Relaxed structures: Ag4SrAs2

In Ag4SrAs2, every As atom was replaced by P or Sb. Each began in the structure of Ag4SrAs2, and the atoms and the lattice relaxed within its symmetry.

Ag4SrAs2 (R-3m), relaxed in AM05 (VASP):
{"group": "R-3m", "cell": {"a": 4.524, "c": 23.936}, "sites": [["Ag", "6c", 0, 0, 0.1451], ["Ag", "6c", 0, 0, 0.4315], ["As", "6c", 0, 0, 0.2559], ["Sr", "3a", 0, 0, 0]]}

Ag4SrAs2 (R-3m), relaxed in MS-B86bl (VASP):
{"group": "R-3m", "cell": {"a": 4.568, "c": 24.432}, "sites": [["Ag", "6c", 0, 0, 0.1451], ["Ag", "6c", 0, 0, 0.4309], ["As", "6c", 0, 0, 0.254], ["Sr", "3a", 0, 0, 0]]}

Ag4SrAs2 (R-3m), relaxed in HSE06 (our DFT code):
{"group": "R-3m", "cell": {"a": 4.596, "c": 24.333}, "sites": [["Ag", "6c", 0, 0, 0.1447], ["Ag", "6c", 0, 0, 0.4291], ["As", "6c", 0, 0, 0.2555], ["Sr", "3a", 0, 0, 0]]}

Ag4SrAs2 (R-3m), relaxed in HISS (our DFT code):
{"group": "R-3m", "cell": {"a": 4.59, "c": 24.329}, "sites": [["Ag", "6c", 0, 0, 0.1445], ["Ag", "6c", 0, 0, 0.4291], ["As", "6c", 0, 0, 0.2552], ["Sr", "3a", 0, 0, 0]]}

Ag4SrP2 (R-3m), unstable to distortion according to a learned potential, relaxed in r2SCAN (our DFT code):
{"group": "R-3m", "cell": {"a": 4.474, "c": 24.068}, "sites": [["Ag", "6c", 0, 0, 0.1463], ["Ag", "6c", 0, 0, 0.4273], ["P", "6c", 0, 0, 0.2547], ["Sr", "3a", 0, 0, 0]]}

Ag4SrP2 (R-3m), unstable to distortion according to a learned potential, relaxed in AM05 (VASP):
{"group": "R-3m", "cell": {"a": 4.416, "c": 23.715}, "sites": [["Ag", "6c", 0, 0, 0.1457], ["Ag", "6c", 0, 0, 0.4277], ["P", "6c", 0, 0, 0.2539], ["Sr", "3a", 0, 0, 0]]}

Ag4SrP2 (R-3m), unstable to distortion according to a learned potential, relaxed in r2SCAN+SOC (our DFT code):
{"group": "R-3m", "cell": {"a": 4.472, "c": 24.065}, "sites": [["Ag", "6c", 0, 0, 0.1463], ["Ag", "6c", 0, 0, 0.4273], ["P", "6c", 0, 0, 0.2547], ["Sr", "3a", 0, 0, 0]]}

Ag4SrP2 (R-3m), unstable to distortion according to a learned potential, relaxed in MS-B86bl (VASP):
{"group": "R-3m", "cell": {"a": 4.475, "c": 24.108}, "sites": [["Ag", "6c", 0, 0, 0.1465], ["Ag", "6c", 0, 0, 0.4287], ["P", "6c", 0, 0, 0.2534], ["Sr", "3a", 0, 0, 0]]}

Ag4SrP2 (R-3m), unstable to distortion according to a learned potential, relaxed in HSE06 (our DFT code):
{"group": "R-3m", "cell": {"a": 4.491, "c": 24.05}, "sites": [["Ag", "6c", 0, 0, 0.1454], ["Ag", "6c", 0, 0, 0.4263], ["P", "6c", 0, 0, 0.2542], ["Sr", "3a", 0, 0, 0]]}

Ag4SrP2 (R-3m), unstable to distortion according to a learned potential, relaxed in HISS (our DFT code):
{"group": "R-3m", "cell": {"a": 4.483, "c": 24.039}, "sites": [["Ag", "6c", 0, 0, 0.1452], ["Ag", "6c", 0, 0, 0.4261], ["P", "6c", 0, 0, 0.254], ["Sr", "3a", 0, 0, 0]]}

Ag4SrSb2 (R-3m), relaxed in r2SCAN+SOC (our DFT code):
{"group": "R-3m", "cell": {"a": 4.748, "c": 25.326}, "sites": [["Ag", "6c", 0, 0, 0.1429], ["Ag", "6c", 0, 0, 0.436], ["Sb", "6c", 0, 0, 0.2548], ["Sr", "3a", 0, 0, 0]]}

Ag4SrSb2 (R-3m), relaxed in MS-B86bl (VASP):
{"group": "R-3m", "cell": {"a": 4.733, "c": 25.454}, "sites": [["Ag", "6c", 0, 0, 0.1422], ["Ag", "6c", 0, 0, 0.4336], ["Sb", "6c", 0, 0, 0.2526], ["Sr", "3a", 0, 0, 0]]}

Ag4SrSb2 (R-3m), relaxed in HSE06 (our DFT code):
{"group": "R-3m", "cell": {"a": 4.771, "c": 25.337}, "sites": [["Ag", "6c", 0, 0, 0.1421], ["Ag", "6c", 0, 0, 0.4324], ["Sb", "6c", 0, 0, 0.2543], ["Sr", "3a", 0, 0, 0]]}

Ag4SrSb2 (R-3m), relaxed in HISS (our DFT code):
{"group": "R-3m", "cell": {"a": 4.768, "c": 25.353}, "sites": [["Ag", "6c", 0, 0, 0.1419], ["Ag", "6c", 0, 0, 0.4325], ["Sb", "6c", 0, 0, 0.2539], ["Sr", "3a", 0, 0, 0]]}

Ag4SrSb2 (R-3m), held on the lattice of Ag4SrAs2, relaxed in r2SCAN (our DFT code):
{"group": "R-3m", "cell": {"a": 4.576, "c": 24.305}, "sites": [["Ag", "6c", 0, 0, 0.143], ["Ag", "6c", 0, 0, 0.4355], ["Sb", "6c", 0, 0, 0.2581], ["Sr", "3a", 0, 0, 0]]}

Ag4SrSb2 (R-3m), held on the lattice of Ag4SrAs2, relaxed in PBEsol (our DFT code):
{"group": "R-3m", "cell": {"a": 4.518, "c": 23.88}, "sites": [["Ag", "6c", 0, 0, 0.1431], ["Ag", "6c", 0, 0, 0.4357], ["Sb", "6c", 0, 0, 0.2592], ["Sr", "3a", 0, 0, 0]]}

Ag4SrSb2 (R-3m), held on the lattice of Ag4SrAs2, relaxed in r2SCAN+SOC (our DFT code):
{"group": "R-3m", "cell": {"a": 4.575, "c": 24.301}, "sites": [["Ag", "6c", 0, 0, 0.143], ["Ag", "6c", 0, 0, 0.4356], ["Sb", "6c", 0, 0, 0.2581], ["Sr", "3a", 0, 0, 0]]}

Ag4SrSb2 (R-3m), held on the lattice of Ag4SrAs2, relaxed in MS-B86bl (VASP):
{"group": "R-3m", "cell": {"a": 4.568, "c": 24.435}, "sites": [["Ag", "6c", 0, 0, 0.1426], ["Ag", "6c", 0, 0, 0.4342], ["Sb", "6c", 0, 0, 0.2564], ["Sr", "3a", 0, 0, 0]]}

Ag4SrSb2 (R-3m), held on the lattice of Ag4SrAs2, relaxed in HSE06 (our DFT code):
{"group": "R-3m", "cell": {"a": 4.596, "c": 24.336}, "sites": [["Ag", "6c", 0, 0, 0.1422], ["Ag", "6c", 0, 0, 0.4332], ["Sb", "6c", 0, 0, 0.2574], ["Sr", "3a", 0, 0, 0]]}

Ag4SrSb2 (R-3m), held on the lattice of Ag4SrAs2, relaxed in HISS (our DFT code):
{"group": "R-3m", "cell": {"a": 4.59, "c": 24.33}, "sites": [["Ag", "6c", 0, 0, 0.1419], ["Ag", "6c", 0, 0, 0.4332], ["Sb", "6c", 0, 0, 0.257], ["Sr", "3a", 0, 0, 0]]}
